Relaxed structures: Ta3Mo5

Films of Ta3Mo5 with (100) faces were cut to different thicknesses. Each has the bulk's composition, and bare surfaces. Indices refer to the conventional cell of the ordered crystal (I4mm). On the cubic axes of the simpler crystal in which Mo and Ta aren't told apart, (100) is of the type {110}. The in-plane lattice was held at the bulk's, and all atoms relaxed.

The (100) surface of Ta3Mo5 (I4mm), 4.5 Å film, relaxed in r2SCAN:
16
Lattice="4.52 0 0 0 12.8555 0 0 0 15.2459" pbc="T T F"
Ta 2.26 6.452 6.417
Ta 0 4.695 6.518
Mo 2.26 3.117 6.626
Mo 0 8.045 6.568
Mo 2.26 9.56 6.604
Ta 0 11.203 6.579
Mo 0 1.518 6.689
Mo 2.26 12.82 6.722
Mo 0 6.392 8.524
Mo 0 3.132 8.642
Mo 2.26 7.946 8.557
Mo 0 9.545 8.62
Mo 2.26 1.617 8.678
Ta 2.26 4.775 8.667
Ta 2.26 11.123 8.727
Ta 0 0.024 8.829

The (100) surface of Ta3Mo5 (I4mm), 4.5 Å film, relaxed in PBEsol:
16
Lattice="4.4922 0 0 0 12.7605 0 0 0 15.2459" pbc="T T F"
Ta 2.246 6.396 6.428
Ta 0 4.662 6.514
Mo 2.246 3.089 6.639
Mo 0 7.985 6.579
Mo 2.246 9.5 6.61
Ta 0 11.127 6.582
Mo 0 1.508 6.699
Mo 2.246 12.718 6.724
Mo 0 6.338 8.522
Mo 2.246 7.888 8.547
Mo 0 3.119 8.636
Mo 0 9.469 8.607
Mo 2.246 1.605 8.667
Ta 2.246 4.746 8.664
Ta 2.246 11.042 8.732
Ta 0 0.016 8.818

The (100) surface of Ta3Mo5 (I4mm), 6.7 Å film, relaxed in r2SCAN:
24
Lattice="4.52 0 0 0 12.8555 0 0 0 17.4919" pbc="T T F"
Ta 2.26 6.448 6.448
Ta 0 4.732 6.512
Ta 0 11.17 6.493
Mo 0 1.57 6.594
Mo 2.26 3.137 6.561
Mo 0 8.01 6.597
Mo 2.26 9.501 6.57
Mo 2.26 12.838 6.572
Mo 2.26 1.574 8.746
Mo 0 3.126 8.746
Ta 2.26 4.757 8.746
Mo 0 6.382 8.746
Mo 2.26 7.985 8.746
Mo 0 9.576 8.746
Ta 2.26 11.173 8.746
Ta 0 12.845 8.746
Mo 0 1.57 10.898
Mo 2.26 3.137 10.931
Mo 0 8.01 10.895
Mo 2.26 9.501 10.922
Mo 2.26 12.838 10.92
Ta 0 4.732 10.98
Ta 2.26 6.448 11.044
Ta 0 11.17 10.999

The (100) surface of Ta3Mo5 (I4mm), 6.7 Å film, relaxed in PBEsol:
24
Lattice="4.4922 0 0 0 12.7605 0 0 0 17.4919" pbc="T T F"
Ta 0 4.692 6.522
Ta 2.246 6.399 6.47
Ta 0 11.09 6.499
Mo 0 1.558 6.611
Mo 2.246 3.105 6.581
Mo 0 7.956 6.617
Mo 2.246 9.44 6.59
Mo 2.246 12.742 6.583
Mo 2.246 1.56 8.746
Mo 0 3.111 8.746
Ta 2.246 4.725 8.746
Mo 0 6.331 8.746
Mo 2.246 7.922 8.746
Mo 0 9.506 8.746
Ta 2.246 11.092 8.746
Ta 0 12.743 8.746
Mo 0 1.558 10.881
Mo 2.246 3.105 10.911
Mo 0 7.956 10.875
Mo 2.246 9.44 10.902
Mo 2.246 12.742 10.909
Ta 0 4.692 10.97
Ta 2.246 6.399 11.022
Ta 0 11.09 10.993

The (100) surface of Ta3Mo5 (I4mm), 9.0 Å film, relaxed in r2SCAN:
32
Lattice="4.52 0 0 0 12.8555 0 0 0 19.7378" pbc="T T F"
Ta 2.26 6.449 6.437
Ta 0 4.719 6.529
Ta 0 11.185 6.52
Mo 0 1.561 6.614
Mo 2.26 3.116 6.573
Mo 0 8.018 6.576
Mo 2.26 9.53 6.559
Mo 2.26 12.82 6.603
Mo 0 3.117 8.741
Ta 2.26 4.752 8.71
Mo 0 6.394 8.696
Mo 2.26 7.995 8.704
Mo 0 9.564 8.724
Ta 2.26 11.17 8.742
Mo 2.26 1.575 8.751
Ta 0 12.852 8.768
Mo 0 1.567 11.034
Mo 2.26 3.136 11.014
Ta 0 4.742 10.996
Ta 2.26 6.425 10.97
Mo 0 8.003 10.986
Mo 2.26 9.545 10.996
Ta 0 11.18 11.027
Mo 2.26 12.822 11.042
Mo 0 6.393 13.135
Mo 2.26 7.988 13.124
Mo 2.26 1.59 13.162
Mo 0 3.102 13.178
Ta 2.26 4.758 13.218
Mo 0 9.543 13.165
Ta 2.26 11.146 13.209
Ta 0 0.021 13.301

The (100) surface of Ta3Mo5 (I4mm), 9.0 Å film, relaxed in PBEsol:
32
Lattice="4.4922 0 0 0 12.7605 0 0 0 19.7378" pbc="T T F"
Ta 0 4.682 6.542
Ta 2.246 6.401 6.46
Ta 0 11.104 6.533
Mo 0 1.551 6.635
Mo 2.246 3.087 6.598
Mo 0 7.96 6.604
Mo 2.246 9.462 6.585
Mo 2.246 12.728 6.623
Ta 2.246 4.719 8.718
Mo 0 6.345 8.704
Mo 2.246 7.933 8.717
Mo 0 9.495 8.733
Ta 2.246 11.089 8.75
Mo 2.246 1.561 8.759
Mo 0 3.101 8.751
Ta 0 12.751 8.776
Mo 0 1.553 11.021
Mo 2.246 3.115 11.004
Ta 0 4.709 10.988
Ta 2.246 6.371 10.962
Mo 0 7.941 10.979
Mo 2.246 9.481 10.987
Ta 0 11.099 11.019
Mo 2.246 12.725 11.034
Mo 2.246 1.58 13.134
Mo 0 6.348 13.115
Mo 2.246 7.932 13.103
Mo 0 9.467 13.139
Mo 0 3.082 13.153
Ta 2.246 4.724 13.205
Ta 2.246 11.062 13.196
Ta 0 0.021 13.278

The (100) surface of Ta3Mo5 (I4mm), 11.2 Å film, relaxed in r2SCAN:
40
Lattice="4.52 0 0 0 12.8555 0 0 0 21.9838" pbc="T T F"
Ta 2.26 6.445 6.434
Ta 0 4.721 6.514
Ta 0 11.182 6.501
Mo 0 1.565 6.588
Mo 2.26 3.129 6.554
Mo 0 8.014 6.576
Mo 2.26 9.516 6.555
Mo 2.26 12.822 6.576
Ta 0 0.001 8.738
Mo 2.26 1.576 8.735
Mo 0 3.116 8.727
Ta 2.26 4.752 8.716
Mo 0 6.393 8.71
Mo 2.26 7.995 8.722
Mo 0 9.562 8.724
Ta 2.26 11.169 8.731
Mo 0 1.577 10.992
Mo 2.26 3.14 10.992
Ta 0 4.746 10.992
Ta 2.26 6.432 10.992
Mo 0 7.999 10.992
Mo 2.26 9.528 10.992
Ta 0 11.168 10.992
Mo 2.26 12.83 10.992
Ta 0 0.001 13.246
Mo 2.26 1.576 13.249
Mo 0 3.116 13.257
Ta 2.26 4.752 13.268
Mo 0 6.393 13.274
Mo 2.26 7.995 13.262
Mo 0 9.562 13.26
Ta 2.26 11.169 13.253
Mo 0 1.565 15.396
Mo 2.26 3.129 15.43
Mo 0 8.014 15.408
Mo 2.26 9.516 15.429
Mo 2.26 12.822 15.408
Ta 0 4.721 15.469
Ta 2.26 6.445 15.55
Ta 0 11.182 15.483

The (100) surface of Ta3Mo5 (I4mm), 11.2 Å film, relaxed in PBEsol:
40
Lattice="4.4922 0 0 0 12.7605 0 0 0 21.9838" pbc="T T F"
Ta 0 4.685 6.536
Ta 2.246 6.397 6.468
Ta 0 11.098 6.522
Mo 0 1.555 6.619
Mo 2.246 3.1 6.588
Mo 0 7.956 6.61
Mo 2.246 9.451 6.588
Mo 2.246 12.729 6.604
Mo 0 3.101 8.742
Ta 2.246 4.72 8.73
Mo 0 6.342 8.723
Mo 2.246 7.932 8.739
Mo 0 9.492 8.739
Ta 2.246 11.088 8.745
Mo 2.246 1.562 8.75
Ta 0 12.755 8.751
Mo 0 1.563 10.992
Mo 2.246 3.115 10.992
Ta 0 4.712 10.992
Ta 2.246 6.38 10.992
Mo 0 7.939 10.992
Mo 2.246 9.465 10.992
Ta 0 11.087 10.992
Mo 2.246 12.734 10.992
Mo 2.246 1.562 13.234
Mo 0 3.101 13.241
Mo 2.246 7.932 13.245
Mo 0 9.492 13.245
Ta 2.246 11.088 13.239
Ta 0 12.755 13.232
Ta 2.246 4.72 13.253
Mo 0 6.342 13.261
Mo 0 1.555 15.365
Mo 2.246 3.1 15.396
Ta 0 4.685 15.448
Mo 0 7.956 15.374
Mo 2.246 9.451 15.395
Mo 2.246 12.729 15.38
Ta 2.246 6.397 15.516
Ta 0 11.098 15.462
